Relaxed structures: WMoS4

In WMoS4 at 4 GPa, every S atom was replaced by O, Se or Te. Each began in the structure of WMoS4, and the atoms and the lattice relaxed at 4 GPa within its symmetry.

WMoS4 (P-6m2), at 4 GPa, relaxed in rev-vdW-DF2 (VASP):
{"group": "P-6m2", "cell": {"a": 3.137, "c": 11.83}, "sites": [["Mo", "1a", 0, 0, 0], ["S", "2g", 0, 0, 0.3663], ["S", "2h", "1/3", "2/3", 0.1327], ["W", "1d", "1/3", "2/3", 0.5]]}

WMoO4 (P-6m2), at 4 GPa, relaxed in rev-vdW-DF2 (VASP):
{"group": "P-6m2", "cell": {"a": 2.812, "c": 9.571}, "sites": [["Mo", "1a", 0, 0, 0], ["O", "2g", 0, 0, 0.3705], ["O", "2h", "1/3", "2/3", 0.1276], ["W", "1d", "1/3", "2/3", 0.5]]}

WMoSe4 (P-6m2), at 4 GPa, relaxed in rev-vdW-DF2 (VASP):
{"group": "P-6m2", "cell": {"a": 3.261, "c": 12.502}, "sites": [["Mo", "1a", 0, 0, 0], ["Se", "2g", 0, 0, 0.3646], ["Se", "2h", "1/3", "2/3", 0.1344], ["W", "1d", "1/3", "2/3", 0.5]]}

WMoTe4 (P-6m2), at 4 GPa, relaxed in rev-vdW-DF2 (VASP):
{"group": "P-6m2", "cell": {"a": 3.474, "c": 13.498}, "sites": [["Mo", "1a", 0, 0, 0], ["Te", "2g", 0, 0, 0.3641], ["Te", "2h", "1/3", "2/3", 0.135], ["W", "1d", "1/3", "2/3", 0.5]]}
